Relaxed structures: Li2TiN2

In Li2TiN2, a fraction x of the Ti atoms was replaced by Sn. Every composition used one cell of 10 atoms with 2 of these sites, and the atoms and the lattice relaxed.

Li2TiN2 (P-3m1), relaxed in PBEsol+U (our DFT code):
{"group": "P-3m1", "cell": {"a": 3.068, "c": 5.373}, "sites": [["Li", "2d", "1/3", "2/3", 0.6283], ["N", "2d", "1/3", "2/3", 0.2116], ["Ti", "1a", 0, 0, 0]]}

Li4TiSnN4 (C2/m), unstable to distortion according to a learned potential, relaxed in PBEsol (VASP):
{"group": "C2/m", "cell": {"a": 12.06, "b": 3.137, "c": 5.526, "beta": 116.29}, "sites": [["Li", "4i", 0.1865, 0.5, 0.3593], ["Li", "4i", 0.1887, 0, 0.851], ["N", "4i", 0.1085, 0, 0.4553], ["N", "4i", 0.1111, 0.5, 0.9375], ["Sn", "2a", 0, 0, 0], ["Ti", "2d", 0, 0.5, 0.5]]}

Li4TiSnN4 (C2/m), unstable to distortion according to a learned potential, relaxed in PBEsol+U (our DFT code):
{"group": "C2/m", "cell": {"a": 12.075, "b": 3.152, "c": 5.526, "beta": 116.5}, "sites": [["Li", "4i", 0.1872, 0.5, 0.3579], ["Li", "4i", 0.1893, 0, 0.853], ["N", "4i", 0.1087, 0, 0.4543], ["N", "4i", 0.1113, 0.5, 0.937], ["Sn", "2a", 0, 0, 0], ["Ti", "2d", 0, 0.5, 0.5]]}

Li4TiSnN4 (C2/m), unstable to distortion according to a learned potential, relaxed in r2SCAN+D3(BJ)-ATM (our DFT code):
{"group": "C2/m", "cell": {"a": 11.987, "b": 3.137, "c": 5.508, "beta": 116.5}, "sites": [["Li", "4i", 0.1879, 0.5, 0.3597], ["Li", "4i", 0.1894, 0, 0.8525], ["N", "4i", 0.1094, 0, 0.4547], ["N", "4i", 0.1116, 0.5, 0.9385], ["Sn", "2a", 0, 0, 0], ["Ti", "2d", 0, 0.5, 0.5]]}

Li2SnN2 (P-3m1), relaxed in PBEsol+U (our DFT code):
{"group": "P-3m1", "cell": {"a": 3.257, "c": 5.441}, "sites": [["Li", "2d", "1/3", "2/3", 0.6215], ["N", "2d", "1/3", "2/3", 0.2267], ["Sn", "1a", 0, 0, 0]]}
